Relaxed structures: ZrPtNi2Si4

In ZrPtNi2Si4, every Zr atom was replaced by Ti, Hf or Ta. Each began in the structure of ZrPtNi2Si4, and the atoms and the lattice relaxed within its symmetry.

ZrPtNi2Si4 (Pm), unstable to distortion according to a learned potential, relaxed in PBEsol (VASP):
{"group": "Pm", "cell": {"a": 5.015, "b": 3.553, "c": 6.297, "beta": 93.9}, "sites": [["Ni", "1a", 0.1916, 0, 0.9959], ["Ni", "1b", 0.8341, 0.5, 0.9919], ["Pt", "1a", 0.2242, 0, 0.5518], ["Si", "1a", 0.6114, 0, 0.1469], ["Si", "1a", 0.8323, 0, 0.7654], ["Si", "1b", 0.1977, 0.5, 0.2579], ["Si", "1b", 0.3879, 0.5, 0.8257], ["Zr", "1b", 0.7209, 0.5, 0.4646]]}

TiPtNi2Si4 (Pm), relaxed in PBEsol (VASP):
{"group": "Pm", "cell": {"a": 5.308, "b": 3.534, "c": 5.792, "beta": 90.85}, "sites": [["Ni", "1a", 0.8031, 0, 0.995], ["Ni", "1b", 0.1895, 0.5, 0.0029], ["Pt", "1a", 0.7443, 0, 0.5111], ["Si", "1a", 0.1304, 0, 0.7559], ["Si", "1a", 0.4129, 0, 0.1729], ["Si", "1b", 0.5878, 0.5, 0.8266], ["Si", "1b", 0.8582, 0.5, 0.2502], ["Ti", "1b", 0.2737, 0.5, 0.4855]]}

TiPtNi2Si4 (Pm), held on the lattice of ZrPtNi2Si4, relaxed in PBEsol (VASP):
{"group": "Pm", "cell": {"a": 5.015, "b": 3.55, "c": 6.303, "beta": 93.97}, "sites": [["Ni", "1a", 0.1941, 0, 0.9924], ["Ni", "1b", 0.8304, 0.5, 0.9928], ["Pt", "1a", 0.2268, 0, 0.5513], ["Si", "1a", 0.6109, 0, 0.1633], ["Si", "1a", 0.8307, 0, 0.7539], ["Si", "1b", 0.1912, 0.5, 0.2607], ["Si", "1b", 0.3944, 0.5, 0.8211], ["Ti", "1b", 0.7216, 0.5, 0.4645]]}
